Crystal record: Fe3Rh2Ge (Fd-3m)

The starting structure is that of Ni2Zn3Si (Fd-3m), with Zn replaced by Fe, Ni replaced by Rh, and Si replaced by Ge.

Method
VASP relaxed the atoms and the lattice in PBE, with PBE PAW potentials (Fe_pv, Ge_d, Rh_pv), a 520 eV cutoff, Gaussian smearing of 0.1 eV and 4×4×4 k-points along the computed cell's own vectors. The spins are collinear and spin–orbit coupling is left out, so no moment has an orbital part. An atom's moment is the part within a sphere round it, so the atoms' moments needn't add up to the cell's. In a test, such moments on V to Ni lay typically 0.2 to 0.4 μB from measured ordered moments. In a test, a search of spin orders like the one below ended with antiparallel spins for three in four known antiferromagnets, and with parallel ones for seven in eight ferromagnets.

Computing times, on virtual CPUs of a shared Intel Xeon server
Method | k-points | Work | Runs | Total CPU time
PBE (VASP) | 4×4×4 | 1 cell of 24 atoms, relaxed | 4 | 3.9 h
A total includes any relaxation, mostly from another method's geometry, and further runs for band edges, spin states, other properties or references, whose cells and meshes can differ.

The PBE formation energy is against the pure elements, each relaxed by the same method, and has no fitted corrections. In a test on known compounds, such values lay typically 0.05 eV per atom from measured enthalpies, and over 0.18 in one case of ten.

Structure
The crystal is cubic (Fd-3m). Its 24-atom cell in JSON:
{"lattice_angstrom": [[0.0, 5.5685, 5.5685], [5.5685, 0.0, 5.5685], [5.5685, 5.5685, 0.0]], "species": ["Fe", "Fe", "Fe", "Fe", "Fe", "Fe", "Fe", "Fe", "Fe", "Fe", "Fe", "Fe", "Ge", "Ge", "Ge", "Ge", "Rh", "Rh", "Rh", "Rh", "Rh", "Rh", "Rh", "Rh"], "fractional": [[0.3211, 0.3211, 0.6789], [0.6789, 0.6789, 0.3211], [0.3211, 0.6789, 0.3211], [0.6789, 0.3211, 0.6789], [0.6789, 0.3211, 0.3211], [0.3211, 0.6789, 0.6789], [0.9289, 0.9289, 0.5711], [0.5711, 0.5711, 0.9289], [0.9289, 0.5711, 0.9289], [0.5711, 0.9289, 0.5711], [0.5711, 0.9289, 0.9289], [0.9289, 0.5711, 0.5711], [0.625, 0.125, 0.125], [0.125, 0.625, 0.125], [0.125, 0.125, 0.625], [0.125, 0.125, 0.125], [0.276, 0.908, 0.908], [0.908, 0.276, 0.908], [0.908, 0.908, 0.276], [0.908, 0.908, 0.908], [0.974, 0.342, 0.342], [0.342, 0.974, 0.342], [0.342, 0.342, 0.974], [0.342, 0.342, 0.342]]}

Spin moments in μB, in the same order of atoms:
PBE: 3.06 3.06 3.06 3.06 3.06 3.06 3.06 3.06 3.06 3.06 3.06 3.06 −0.05 −0.05 −0.05 −0.05 0.47 0.47 0.47 0.47 0.47 0.47 0.47 0.47

Results
Property | Method and value
Net spin moment of the 24-atom cell | PBE gives 40.06 μB
Formation energy | PBE gives 0.040 eV/atom
Volume | PBE gives 14.39 Å³ per atom

In PBE the state given has parallel spins, and no gap or one of under 0.1 eV. Its spins started with sizes of 3 μB on Fe. The crystal was first relaxed from a start with parallel spins, and two other patterns of signs were then tried at that geometry. The first state is the one given. The nearest other had antiparallel spins that don't cancel, with a net moment of 32.91 μB for this cell, and lay 35 meV per atom of Fe above it. An order that wasn't tried may lie lower. The relaxation kept the symmetry of the atoms and their starting spins. Any distortions of under 0.02 Å were then averaged out.

As the formation energy is positive, the crystal is unstable against its elements in this method.